Computed properties of Ti2Nb3VN6 (Cm)

The starting structure is that of TiN (Fm-3m), with 1/2 of the Ti replaced by Nb and 1/6 of the Ti replaced by V in one ordered arrangement.

How was it computed?
The DFT code relaxed the cell in PBE, with the DFT code's soft PAW datasets, plane waves to 420 eV, Gaussian smearing of 0.1 eV. A copy was also relaxed with the machine-learned potential PET-OMat-S.

Computing times, on virtual CPUs of a shared Intel Xeon (Granite Rapids) server
Method | k-points | One run
PBE | 9×9×6 | 2.7 min on 8 CPUs
r2SCAN | 9×9×6 | 4.4 min on 4 CPUs
PET-OMat-S | n/a | under 1 s on 1 CPU
One run is the wall time to compute the 12-atom cell from scratch, at fixed geometry with those k-points, plus any analysis of its bands, orbitals and charges, which differs between methods.

A machine-learned potential finds that this structure, once disturbed, distorts and gains at least 9 meV per atom. The density of states is a broadened average over interpolated bands, and can be 20% or more from the value at the Fermi level itself. The spins were started parallel, and another order may lie lower.

Where are the atoms?
The crystal is monoclinic (Cm). Its primitive cell in POSCAR format:
Ti2Nb3VN6
1.0
-2.1577 -4.869 0.0004
2.1577 -4.869 0.0004
0 1.9334 5.78
N Ti V Nb
6 2 1 3
Direct
0.4986 0.4986 0.5047
0.8373 0.8373 0.1632
0.4913 0.4913 0.9928
0.1781 0.1781 0.8332
0.8234 0.8234 0.6692
0.1741 0.1741 0.3333
0.3331 0.3331 0.6653
0.3295 0.3295 0.151
0.6604 0.6604 0.8593
0.0038 0.0038 0.9873
0.005 0.005 0.5147
0.6654 0.6654 0.3259

What is known of its stability?
At 0 K, PET-OMat-S finds it unstable, with imaginary vibration at the zone centre (down to 59i cm⁻¹).

What does the calculation predict?
Property | Method and value
Formation energy (eV/atom) | PBE gives −1.220, PET-OMat-S gives −1.228
Spin moment per atom (μB) | PBE gives 0.03
Volume per atom (Å³) | PBE gives 10.12, PET-OMat-S gives 10.26
Density of states within 0.4 eV of E_F (states/eV per atom) | PBE gives 0.47

It has no band gap in PBE, and the states at the Fermi level are mainly Nb d, V d and Ti d. The hybrid HSE06 in a DFT program has no result, as its electronic state failed the program's own checks.